Relaxed structures: NbMoCN

In NbMoCN, one C atom in 9 was replaced by B or Cl. All runs used one cell of 36 atoms, in which the atoms and the lattice relaxed.

NbMoCN (P3m1), relaxed in PBE (VASP):
{"group": "P3m1", "cell": {"a": 2.966, "c": 5.523}, "sites": [["C", "1a", 0, 0, 0.9907], ["Mo", "1c", "2/3", "1/3", 0.7539], ["N", "1a", 0, 0, 0.5089], ["Nb", "1b", "1/3", "2/3", 0.2465]]}

B substituting for C in NbMoCN (P3m1), 1 in 9, relaxed in PBE (VASP):
{"group": "R3m", "cell": {"a": 8.92, "c": 16.562}, "sites": [["B", "3a", 0, 0, 0.004], ["C", "3a", 0, 0, 0.3362], ["C", "3a", 0, 0, 0.6698], ["C", "18c", 0, 0.3337, 0.003], ["Mo", "9b", 0.2208, 0.4415, 0.7491], ["Mo", "9b", 0.2218, 0.1109, 0.415], ["Mo", "9b", 0.2221, 0.4442, 0.4153], ["N", "3a", 0, 0, 0.1638], ["N", "3a", 0, 0, 0.4972], ["N", "3a", 0, 0, 0.8303], ["N", "18c", 0.0003, 0.3311, 0.4971], ["Nb", "9b", 0.1091, 0.5546, 0.5842], ["Nb", "9b", 0.111, 0.2219, 0.5848], ["Nb", "9b", 0.1111, 0.2222, 0.251]]}

Cl substituting for C in NbMoCN (P3m1), 1 in 9, relaxed in PBE (VASP):
{"group": "R3m", "cell": {"a": 8.989, "c": 16.673}, "sites": [["C", "3a", 0, 0, 0.3365], ["C", "3a", 0, 0, 0.6692], ["C", "18c", 0, 0.3326, 0.0031], ["Cl", "3a", 0, 0, 0.9975], ["Mo", "9b", 0.2135, 0.4271, 0.7568], ["Mo", "9b", 0.2209, 0.4418, 0.4143], ["Mo", "9b", 0.222, 0.111, 0.4141], ["N", "3a", 0, 0, 0.1627], ["N", "3a", 0, 0, 0.4974], ["N", "3a", 0, 0, 0.8299], ["N", "18c", 0.0009, 0.3248, 0.4978], ["Nb", "9b", 0.096, 0.548, 0.5776], ["Nb", "9b", 0.1107, 0.5554, 0.9185], ["Nb", "9b", 0.1109, 0.2218, 0.5858]]}
